YRu3Ni2 (P6/mmm)

YRu3Ni2 was derived from YFe3Ni2 (P6/mmm) by replacing Fe by Ru.

Method
We optimised the atoms and lattice with plane-wave PBEsol in VASP, keeping the symmetry. For comparison we relaxed it with the machine-learned potential PET-OMat-S.

Computing times, on virtual CPUs of a shared Intel Xeon server
Method | k-points | One run
PBEsol (VASP) | 9×9×10 | not given
r2SCAN (Quantum ESPRESSO) | 9×9×10 | 4 min on 8 CPUs
v2-sregTM (VASP) | 9×9×10 | not given
RPA@PBEsol (VASP) | n/a | not given
PET-OMat-S | n/a | under 1 s on 1 CPU
PBEsol+DMFT (w2dynamics) | 12×12×12 | not given
One run is the wall time to compute the 6-atom cell from scratch, at fixed geometry with those k-points, plus any analysis of its bands, orbitals and charges, which differs between methods. The RPA's time for a cell covers about twenty starts of its program, on the primitive cell and several k-meshes, which count as one run. DMFT's k-points and times are for primitive cells, which can have fewer atoms, and one run covers its bands and all the iterations of its loop.

The properties listed below are for a state with no moment on Ni. The density of states is a broadened average over interpolated bands, and can be 20% or more from the value at the Fermi level itself.

Structure
The crystal is hexagonal, P6/mmm (No. 191), with a = 5.027 Å, c = 4.111 Å. Its sites are Ru 3g (0, 1/2, 1/2); Ni 2c (1/3, 2/3, 0); Y 1a (0, 0, 0).

Stability
At 0 K, PET-OMat-S finds no imaginary vibration in a supercell of 48 atoms. The RPA's numerical error is about 5 meV per atom in a crystal with a clear gap and 15 in one without (40 in a magnetic metal), or at times three times that, so it doesn't resolve smaller differences. Its formation energies count from magnetic elements whose own energies can be 0.1 to 0.2 eV per atom off. In RPA@PBEsol (VASP), at the PBEsol geometry and so with some strain energy, this crystal's formation energy from the elements is −0.060 eV/atom.

Properties
Formation energy (eV/atom): PBEsol gives −0.083, PET-OMat-S gives −0.100
Volume per atom (Å³): PBEsol gives 14.99, PET-OMat-S gives 15.56
Bulk modulus (GPa): PET-OMat-S gives 184
Density of states at E_F (states/eV per atom): PBEsol gives 1.06

It has no band gap in PBEsol, and the states at the Fermi level are mainly Ru d and Ni d. Dynamical mean-field theory (PBEsol+DMFT in w2dynamics; U = 8.5 eV and J = 0.93 eV on Ni d; U = 4.7 eV and J = 0.62 eV on Ru d) describes the paramagnet at 600 K. Such results depend on U and J. The paramagnet is a Fermi liquid. It has a mass enhancement of 1.3 and no large unscreened d moment.